Tetragonal AgZnCdAlS4 from first principles

AgZnCdAlS4 was derived from AgZn2AlS4 (I-42m) by replacing 50% of the Zn by Cd in an ordered pattern.

How was it computed?
Structure relaxed by PBEsol in the program VASP. Also run on that structure: G0W0@HSE06 (VASP). Relaxed separately: the machine-learned potential PET-OMat-S.

Computing times, on virtual CPUs of a shared Intel Xeon server
Method | k-points | One run
PBEsol (VASP) | 6×6×6 | not given
r2SCAN (GPAW) | 6×6×6 | 18 min on 8 CPUs
r2SCAN-L (VASP) | 6×6×6 | not given
CAM-B3LYP (VASP) | 3×3×3 | not given
HSE06 (VASP) | 3×3×3 | not given
G0W0@HSE06 (VASP) | 3×3×3 | not given
QSGW (VASP) | 2×2×2 | not given
PET-OMat-S | n/a | under 1 s on 1 CPU
One run is the wall time to compute the 8-atom cell from scratch, at fixed geometry with those k-points, plus any analysis of its bands, orbitals and charges, which differs between methods. Semilocal runs correct the energies, forces and stresses of CAM-B3LYP (VASP) and HSE06 (VASP) for a coarse k-mesh, and a single run's time leaves them out.

The G0W0@HSE06 gap is rough, as its basis and k-mesh aren't fully converged. The formation energy's elemental references include the S8 molecule.

Where are the atoms?
The crystal is tetragonal (I-4). Its primitive cell in POSCAR format:
AgZnCdAlS4
1.0
-2.813 2.813 5.3698
2.813 -2.813 5.3698
2.813 2.813 -5.3698
Al S Cd Zn Ag
1 4 1 1 1
Direct
0.5 0.5 0
0.1315 0.5946 0.9696
0.4054 0.375 0.5369
0.625 0.1618 0.0304
0.8382 0.8685 0.4631
0.25 0.75 0.5
0.75 0.25 0.5
0 0 0

What is known of its stability?
At 0 K, PBEsol finds no imaginary vibration at the zone centre.

What does the calculation predict?
Property | Method and value
Band gap (eV) | PBEsol gives 1.50, G0W0@HSE06 gives 3.18
Formation energy (eV/atom) | PBEsol gives −0.737, PET-OMat-S gives −0.751
Volume per atom (Å³) | PBEsol gives 21.25, PET-OMat-S gives 22.29
Mean static permittivity | PBEsol gives 9.1

In PBEsol the gap is direct; the valence edge is mainly S p and Ag d. QSGW tends to overestimate gaps. The self-consistent QSGW in the program VASP gives a band gap of 3.50 eV. CAM-B3LYP typically makes a semiconductor's gap 2.5 eV too wide. The hybrid CAM-B3LYP in the program VASP disagrees on the band gap, giving 5.48 eV.